Relaxed structures: Ta3NbW2Ag2

In Ta3NbW2Ag2 at 3 GPa, every Ta atom was replaced by Al, Ti, V or Mo. Each began in the structure of Ta3NbW2Ag2, and the atoms and the lattice relaxed at 3 GPa within its symmetry.

Ta3NbW2Ag2 (Pmm2), at 3 GPa, relaxed in SOGGA (VASP):
{"group": "Pmm2", "cell": {"a": 3.261, "b": 6.512, "c": 6.252}, "sites": [["Ag", "2g", 0, 0.2527, 0.0005], ["Nb", "1c", 0.5, 0, 0.7359], ["Ta", "1c", 0.5, 0, 0.2622], ["Ta", "1d", 0.5, 0.5, 0.2657], ["Ta", "1d", 0.5, 0.5, 0.7356], ["W", "2g", 0, 0.2495, 0.4998]]}

Ta3NbW2Ag2 (Pmm2), at 3 GPa, relaxed in r2SCAN+D3(BJ) (our DFT code):
{"group": "Pmm2", "cell": {"a": 3.265, "b": 6.533, "c": 6.303}, "sites": [["Ag", "2g", 0, 0.2534, 0.0008], ["Nb", "1c", 0.5, 0, 0.7348], ["Ta", "1c", 0.5, 0, 0.2635], ["Ta", "1d", 0.5, 0.5, 0.267], ["Ta", "1d", 0.5, 0.5, 0.7339], ["W", "2g", 0, 0.2496, 0.4996]]}

Ta3NbW2Ag2 (Pmm2), at 3 GPa, relaxed in HSE12 (our DFT code):
{"group": "Pmm2", "cell": {"a": 3.266, "b": 6.537, "c": 6.399}, "sites": [["Ag", "2g", 0, 0.2521, 0.0006], ["Nb", "1c", 0.5, 0, 0.7306], ["Ta", "1c", 0.5, 0, 0.2664], ["Ta", "1d", 0.5, 0.5, 0.2696], ["Ta", "1d", 0.5, 0.5, 0.7322], ["W", "2g", 0, 0.2496, 0.5]]}

Al3NbW2Ag2 (Pmm2), at 3 GPa, relaxed in r2SCAN (our DFT code):
{"group": "Pmm2", "cell": {"a": 3.378, "b": 5.93, "c": 6.326}, "sites": [["Ag", "2g", 0, 0.25, 0.0105], ["Al", "1c", 0.5, 0, 0.2593], ["Al", "1d", 0.5, 0.5, 0.2517], ["Al", "1d", 0.5, 0.5, 0.7529], ["Nb", "1c", 0.5, 0, 0.7118], ["W", "2g", 0, 0.2643, 0.5017]]}

Al3NbW2Ag2 (Pmm2), at 3 GPa, relaxed in PBEsol (our DFT code):
{"group": "Pmm2", "cell": {"a": 3.356, "b": 5.91, "c": 6.293}, "sites": [["Ag", "2g", 0, 0.2488, 0.0105], ["Al", "1c", 0.5, 0, 0.2584], ["Al", "1d", 0.5, 0.5, 0.2489], ["Al", "1d", 0.5, 0.5, 0.7562], ["Nb", "1c", 0.5, 0, 0.7112], ["W", "2g", 0, 0.2653, 0.5022]]}

Al3NbW2Ag2 (Pmm2), at 3 GPa, relaxed in SOGGA (VASP):
{"group": "Pmm2", "cell": {"a": 3.355, "b": 5.901, "c": 6.257}, "sites": [["Ag", "2g", 0, 0.2491, 0.0098], ["Al", "1c", 0.5, 0, 0.2573], ["Al", "1d", 0.5, 0.5, 0.249], ["Al", "1d", 0.5, 0.5, 0.7563], ["Nb", "1c", 0.5, 0, 0.7132], ["W", "2g", 0, 0.2647, 0.5023]]}

Al3NbW2Ag2 (Pmm2), at 3 GPa, relaxed in r2SCAN+D3(BJ) (our DFT code):
{"group": "Pmm2", "cell": {"a": 3.365, "b": 5.908, "c": 6.27}, "sites": [["Ag", "2g", 0, 0.2504, 0.0104], ["Al", "1c", 0.5, 0, 0.258], ["Al", "1d", 0.5, 0.5, 0.2513], ["Al", "1d", 0.5, 0.5, 0.7536], ["Nb", "1c", 0.5, 0, 0.713], ["W", "2g", 0, 0.2642, 0.5017]]}

Al3NbW2Ag2 (Pmm2), at 3 GPa, relaxed in HSE06 (our DFT code):
{"group": "Pmm2", "cell": {"a": 3.364, "b": 5.927, "c": 6.373}, "sites": [["Ag", "2g", 0, 0.2491, 0.0103], ["Al", "1c", 0.5, 0, 0.2618], ["Al", "1d", 0.5, 0.5, 0.2529], ["Al", "1d", 0.5, 0.5, 0.7516], ["Nb", "1c", 0.5, 0, 0.7092], ["W", "2g", 0, 0.265, 0.5019]]}

Al3NbW2Ag2 (Pmm2), at 3 GPa, relaxed in HSE12 (our DFT code):
{"group": "Pmm2", "cell": {"a": 3.365, "b": 5.921, "c": 6.367}, "sites": [["Ag", "2g", 0, 0.2491, 0.0104], ["Al", "1c", 0.5, 0, 0.2621], ["Al", "1d", 0.5, 0.5, 0.2533], ["Al", "1d", 0.5, 0.5, 0.7512], ["Nb", "1c", 0.5, 0, 0.7089], ["W", "2g", 0, 0.2652, 0.5019]]}

Ti3NbW2Ag2 (Pmm2), at 3 GPa, relaxed in r2SCAN (our DFT code):
{"group": "Pmm2", "cell": {"a": 3.232, "b": 6.434, "c": 6.328}, "sites": [["Ag", "2g", 0, 0.2563, 0.0045], ["Nb", "1c", 0.5, 0, 0.7264], ["Ti", "1c", 0.5, 0, 0.2645], ["Ti", "1d", 0.5, 0.5, 0.2729], ["Ti", "1d", 0.5, 0.5, 0.7295], ["W", "2g", 0, 0.2502, 0.4989]]}

Ti3NbW2Ag2 (Pmm2), at 3 GPa, relaxed in PBEsol (our DFT code):
{"group": "Pmm2", "cell": {"a": 3.21, "b": 6.397, "c": 6.254}, "sites": [["Ag", "2g", 0, 0.2566, 0.0043], ["Nb", "1c", 0.5, 0, 0.7281], ["Ti", "1c", 0.5, 0, 0.264], ["Ti", "1d", 0.5, 0.5, 0.272], ["Ti", "1d", 0.5, 0.5, 0.7301], ["W", "2g", 0, 0.2506, 0.4985]]}

Ti3NbW2Ag2 (Pmm2), at 3 GPa, relaxed in SOGGA (VASP):
{"group": "Pmm2", "cell": {"a": 3.206, "b": 6.388, "c": 6.223}, "sites": [["Ag", "2g", 0, 0.2565, 0.0042], ["Nb", "1c", 0.5, 0, 0.7293], ["Ti", "1c", 0.5, 0, 0.263], ["Ti", "1d", 0.5, 0.5, 0.2709], ["Ti", "1d", 0.5, 0.5, 0.7312], ["W", "2g", 0, 0.2506, 0.4986]]}

Ti3NbW2Ag2 (Pmm2), at 3 GPa, relaxed in r2SCAN+D3(BJ) (our DFT code):
{"group": "Pmm2", "cell": {"a": 3.215, "b": 6.415, "c": 6.265}, "sites": [["Ag", "2g", 0, 0.2569, 0.0045], ["Nb", "1c", 0.5, 0, 0.728], ["Ti", "1c", 0.5, 0, 0.2633], ["Ti", "1d", 0.5, 0.5, 0.2719], ["Ti", "1d", 0.5, 0.5, 0.7304], ["W", "2g", 0, 0.2504, 0.4987]]}

Ti3NbW2Ag2 (Pmm2), at 3 GPa, relaxed in HSE06 (our DFT code):
{"group": "Pmm2", "cell": {"a": 3.188, "b": 6.473, "c": 6.388}, "sites": [["Ag", "2g", 0, 0.2553, 0.0044], ["Nb", "1c", 0.5, 0, 0.7235], ["Ti", "1c", 0.5, 0, 0.2672], ["Ti", "1d", 0.5, 0.5, 0.2762], ["Ti", "1d", 0.5, 0.5, 0.7265], ["W", "2g", 0, 0.25, 0.4989]]}

Ti3NbW2Ag2 (Pmm2), at 3 GPa, relaxed in HSE12 (our DFT code):
{"group": "Pmm2", "cell": {"a": 3.182, "b": 6.48, "c": 6.388}, "sites": [["Ag", "2g", 0, 0.2555, 0.0045], ["Nb", "1c", 0.5, 0, 0.7231], ["Ti", "1c", 0.5, 0, 0.2669], ["Ti", "1d", 0.5, 0.5, 0.2766], ["Ti", "1d", 0.5, 0.5, 0.7263], ["W", "2g", 0, 0.2499, 0.499]]}

V3NbW2Ag2 (Pmm2), at 3 GPa, relaxed in r2SCAN (our DFT code):
{"group": "Pmm2", "cell": {"a": 3.141, "b": 6.344, "c": 6.167}, "sites": [["Ag", "2g", 0, 0.2697, 0.0053], ["Nb", "1c", 0.5, 0, 0.74], ["V", "1c", 0.5, 0, 0.2679], ["V", "1d", 0.5, 0.5, 0.2783], ["V", "1d", 0.5, 0.5, 0.7176], ["W", "2g", 0, 0.2532, 0.4928]]}

V3NbW2Ag2 (Pmm2), at 3 GPa, relaxed in PBEsol (our DFT code):
{"group": "Pmm2", "cell": {"a": 3.125, "b": 6.304, "c": 6.11}, "sites": [["Ag", "2g", 0, 0.2696, 0.0052], ["Nb", "1c", 0.5, 0, 0.7406], ["V", "1c", 0.5, 0, 0.2667], ["V", "1d", 0.5, 0.5, 0.2776], ["V", "1d", 0.5, 0.5, 0.719], ["W", "2g", 0, 0.2533, 0.4928]]}

V3NbW2Ag2 (Pmm2), at 3 GPa, relaxed in SOGGA (VASP):
{"group": "Pmm2", "cell": {"a": 3.122, "b": 6.299, "c": 6.076}, "sites": [["Ag", "2g", 0, 0.2697, 0.0049], ["Nb", "1c", 0.5, 0, 0.7421], ["V", "1c", 0.5, 0, 0.2651], ["V", "1d", 0.5, 0.5, 0.2762], ["V", "1d", 0.5, 0.5, 0.7206], ["W", "2g", 0, 0.2532, 0.493]]}

V3NbW2Ag2 (Pmm2), at 3 GPa, relaxed in r2SCAN+D3(BJ) (our DFT code):
{"group": "Pmm2", "cell": {"a": 3.13, "b": 6.311, "c": 6.115}, "sites": [["Ag", "2g", 0, 0.2696, 0.0053], ["Nb", "1c", 0.5, 0, 0.7412], ["V", "1c", 0.5, 0, 0.2668], ["V", "1d", 0.5, 0.5, 0.277], ["V", "1d", 0.5, 0.5, 0.7189], ["W", "2g", 0, 0.2533, 0.4928]]}

V3NbW2Ag2 (Pmm2), at 3 GPa, relaxed in HSE06 (our DFT code):
{"group": "Pmm2", "cell": {"a": 3.137, "b": 6.328, "c": 6.157}, "sites": [["Ag", "2g", 0, 0.2702, 0.0048], ["Nb", "1c", 0.5, 0, 0.7403], ["V", "1c", 0.5, 0, 0.2713], ["V", "1d", 0.5, 0.5, 0.2785], ["V", "1d", 0.5, 0.5, 0.7152], ["W", "2g", 0, 0.2537, 0.4926]]}

V3NbW2Ag2 (Pmm2), at 3 GPa, relaxed in HSE12 (our DFT code):
{"group": "Pmm2", "cell": {"a": 3.133, "b": 6.331, "c": 6.152}, "sites": [["Ag", "2g", 0, 0.2697, 0.0046], ["Nb", "1c", 0.5, 0, 0.742], ["V", "1c", 0.5, 0, 0.2724], ["V", "1d", 0.5, 0.5, 0.2776], ["V", "1d", 0.5, 0.5, 0.7136], ["W", "2g", 0, 0.2544, 0.4926]]}

Mo3NbW2Ag2 (Pmm2), at 3 GPa, relaxed in r2SCAN (our DFT code):
{"group": "Pmm2", "cell": {"a": 3.229, "b": 6.478, "c": 6.203}, "sites": [["Ag", "2g", 0, 0.2598, 0.0007], ["Mo", "1c", 0.5, 0, 0.2654], ["Mo", "1d", 0.5, 0.5, 0.2736], ["Mo", "1d", 0.5, 0.5, 0.726], ["Nb", "1c", 0.5, 0, 0.7429], ["W", "2g", 0, 0.2494, 0.4953]]}

Mo3NbW2Ag2 (Pmm2), at 3 GPa, relaxed in PBEsol (our DFT code):
{"group": "Pmm2", "cell": {"a": 3.22, "b": 6.456, "c": 6.113}, "sites": [["Ag", "2g", 0, 0.2599, 0.0006], ["Mo", "1c", 0.5, 0, 0.2634], ["Mo", "1d", 0.5, 0.5, 0.2725], ["Mo", "1d", 0.5, 0.5, 0.7273], ["Nb", "1c", 0.5, 0, 0.7444], ["W", "2g", 0, 0.2489, 0.4956]]}

Mo3NbW2Ag2 (Pmm2), at 3 GPa, relaxed in SOGGA (VASP):
{"group": "Pmm2", "cell": {"a": 3.216, "b": 6.449, "c": 6.08}, "sites": [["Ag", "2g", 0, 0.2593, 0.0006], ["Mo", "1c", 0.5, 0, 0.2621], ["Mo", "1d", 0.5, 0.5, 0.2704], ["Mo", "1d", 0.5, 0.5, 0.7296], ["Nb", "1c", 0.5, 0, 0.7453], ["W", "2g", 0, 0.2493, 0.4958]]}

Mo3NbW2Ag2 (Pmm2), at 3 GPa, relaxed in r2SCAN+D3(BJ) (our DFT code):
{"group": "Pmm2", "cell": {"a": 3.219, "b": 6.451, "c": 6.157}, "sites": [["Ag", "2g", 0, 0.2589, 0.0006], ["Mo", "1c", 0.5, 0, 0.2647], ["Mo", "1d", 0.5, 0.5, 0.2714], ["Mo", "1d", 0.5, 0.5, 0.7284], ["Nb", "1c", 0.5, 0, 0.7434], ["W", "2g", 0, 0.25, 0.4954]]}

Mo3NbW2Ag2 (Pmm2), at 3 GPa, relaxed in HSE06 (our DFT code) (doubtful: it relaxed to a cell whose proportions differ from the given one's by over 8%):
{"group": "Pmm2", "cell": {"a": 3.152, "b": 6.914, "c": 5.998}, "sites": [["Ag", "2g", 0, 0.2757, 0.9992], ["Mo", "1c", 0.5, 0, 0.2509], ["Mo", "1d", 0.5, 0.5, 0.3041], ["Mo", "1d", 0.5, 0.5, 0.6906], ["Nb", "1c", 0.5, 0, 0.7657], ["W", "2g", 0, 0.2274, 0.4951]]}

Mo3NbW2Ag2 (Pmm2), at 3 GPa, relaxed in HSE12 (our DFT code) (doubtful: it relaxed to a cell whose proportions differ from the given one's by over 8%):
{"group": "Pmm2", "cell": {"a": 3.149, "b": 6.906, "c": 6.001}, "sites": [["Ag", "2g", 0, 0.2759, 0.9991], ["Mo", "1c", 0.5, 0, 0.251], ["Mo", "1d", 0.5, 0.5, 0.3046], ["Mo", "1d", 0.5, 0.5, 0.6899], ["Nb", "1c", 0.5, 0, 0.7663], ["W", "2g", 0, 0.2276, 0.4949]]}
